Relaxed structures: GeSi9

The amount of P in GeSi9 was varied, by putting it in place of one Si atom (site 9 of 9) in cells of 30 and 10 atoms. In each cell the atoms and the lattice relaxed.

P substituting for Si (site 9 of 9) in GeSi9 (R3m), 3.7% P, relaxed in PBEsol (VASP):
30
Lattice="-5.7881 3.327 0.0023 -5.8008 -3.3491 0.0047 1.9241 1.1109 15.6287" pbc="T T T"
Si -9.658 1.072 1.623
Si -5.784 1.107 1.624
Si -1.951 1.118 1.619
Si -7.718 -0.01 2.378
Si -3.864 -0.017 2.368
Si -0.009 0.004 2.365
Si -7.728 -0.016 4.734
Si -3.869 -0.017 4.717
Si -0.011 0 4.715
Si -5.795 -1.127 5.487
Si -1.935 -1.113 5.485
Si -3.865 2.214 5.466
Si -5.796 -1.13 7.835
Si -1.939 -1.113 7.832
Si -3.87 2.211 7.823
Si -9.644 1.084 8.589
Si -5.804 1.095 8.586
Si -1.932 1.123 8.584
Si -9.659 1.085 10.939
Si -5.802 1.096 10.939
Si -1.939 1.11 10.934
Si -7.729 -0.016 11.717
Si -3.866 -0.011 11.664
Si -0.005 0 11.661
P -7.738 -0.022 14.034
Si -3.871 -0.018 13.984
Si -0.013 -0.001 13.982
Ge -5.797 -1.127 14.858
Ge -1.936 -1.115 14.855
Ge -3.876 2.208 14.855

P substituting for Si (site 9 of 9) in GeSi9 (R3m), 11.1% P, relaxed in PBEsol (VASP):
10
Lattice="-3.8914 0.0001 0 -1.9458 3.3702 0 1.9458 -1.1234 -15.3243" pbc="T T T"
Si 0 0 -13.778
Si -3.891 2.247 -13.058
Si -3.891 2.247 -10.704
Si -1.946 1.123 -9.968
Si -1.946 1.124 -7.615
Si 0 0 -6.88
Si 0 0 -4.526
Si -3.891 2.247 -3.837
P -3.892 2.247 -1.569
Ge -1.946 1.123 -0.855
